Relaxed structures: GaAlN2

The Al and Ga atoms of GaAlN2 were arranged in different patterns on the sites that they share. All patterns used one cell of 16 atoms with 8 of these sites, and the atoms and the lattice relaxed.

GaAlN2 (Ima2), relaxed in PBE (VASP):
{"group": "Ima2", "cell": {"a": 6.326, "b": 6.326, "c": 8.955}, "sites": [["Al", "4a", 0, 0, 0.4998], ["Al", "4b", 0.25, 0.2492, 0.25], ["Ga", "4a", 0, 0, 0.0002], ["Ga", "4b", 0.25, 0.7499, 0.75], ["N", "4b", 0.25, 0.0059, 0.3779], ["N", "4b", 0.25, 0.006, 0.8722], ["N", "8c", 0.006, 0.2443, 0.625]]}

GaAlN2 (F-43m), relaxed in PBE (VASP):
{"group": "F-43m", "cell": {"a": 8.95}, "sites": [["Al", "16e", 0.1248, 0.1248, 0.3752], ["Ga", "16e", 0.1252, 0.1252, 0.8748], ["N", "4a", 0, 0, 0], ["N", "4b", 0, 0, 0.5], ["N", "24g", 0.0057, 0.25, 0.25]]}
